Relaxed structures: Ge3SiO8

Biaxial strain was applied to Ge3SiO8 in the (100) plane. Positive strain is tensile. Indices refer to the conventional cell of the ordered crystal (P2). The atoms and the rest of the lattice relaxed, so that the only stress is the imposed one.

Ge3SiO8 (P2), -0.75% biaxial strain in the (100) plane, relaxed in PBEsol (VASP):
{"group": "P2", "cell": {"a": 4.292, "b": 5.234, "c": 4.682, "beta": 90.67}, "sites": [["Ge", "1b", 0, 0.1559, 0.5], ["Ge", "1c", 0.5, 0.34, 0], ["Ge", "1d", 0.5, 0.6657, 0.5], ["O", "2e", 0.2259, 0.8851, 0.6853], ["O", "2e", 0.2283, 0.1034, 0.1666], ["O", "2e", 0.2562, 0.6205, 0.164], ["O", "2e", 0.2708, 0.3879, 0.6676], ["Si", "1a", 0, 0.8444, 0]]}

Ge3SiO8 (P2), -1.5% biaxial strain in the (100) plane, relaxed in PBEsol (VASP):
{"group": "P2", "cell": {"a": 4.319, "b": 5.194, "c": 4.647, "beta": 90.67}, "sites": [["Ge", "1b", 0, 0.1579, 0.5], ["Ge", "1c", 0.5, 0.3383, 0], ["Ge", "1d", 0.5, 0.6676, 0.5], ["O", "2e", 0.2254, 0.8856, 0.6854], ["O", "2e", 0.228, 0.1029, 0.1668], ["O", "2e", 0.2563, 0.6195, 0.1642], ["O", "2e", 0.2713, 0.3886, 0.6676], ["Si", "1a", 0, 0.8429, 0]]}

Ge3SiO8 (P2), -2.25% biaxial strain in the (100) plane, relaxed in PBEsol (VASP):
{"group": "P2", "cell": {"a": 4.346, "b": 5.154, "c": 4.612, "beta": 90.67}, "sites": [["Ge", "1b", 0, 0.16, 0.5], ["Ge", "1c", 0.5, 0.3364, 0], ["Ge", "1d", 0.5, 0.6696, 0.5], ["O", "2e", 0.225, 0.8862, 0.6854], ["O", "2e", 0.2276, 0.1023, 0.167], ["O", "2e", 0.2563, 0.6186, 0.1644], ["O", "2e", 0.272, 0.3892, 0.6675], ["Si", "1a", 0, 0.8414, 0]]}

Ge3SiO8 (P2), -2.25% biaxial strain in the (100) plane, other dimensions held, relaxed in PBEsol (VASP):
{"group": "P2", "cell": {"a": 4.265, "b": 5.154, "c": 4.612, "beta": 90.65}, "sites": [["Ge", "1b", 0, 0.1582, 0.5], ["Ge", "1c", 0.5, 0.3383, 0], ["Ge", "1d", 0.5, 0.6678, 0.5], ["O", "2e", 0.2271, 0.8864, 0.6855], ["O", "2e", 0.2296, 0.102, 0.1668], ["O", "2e", 0.2549, 0.6186, 0.1642], ["O", "2e", 0.2698, 0.3895, 0.6675], ["Si", "1a", 0, 0.8428, 0]]}
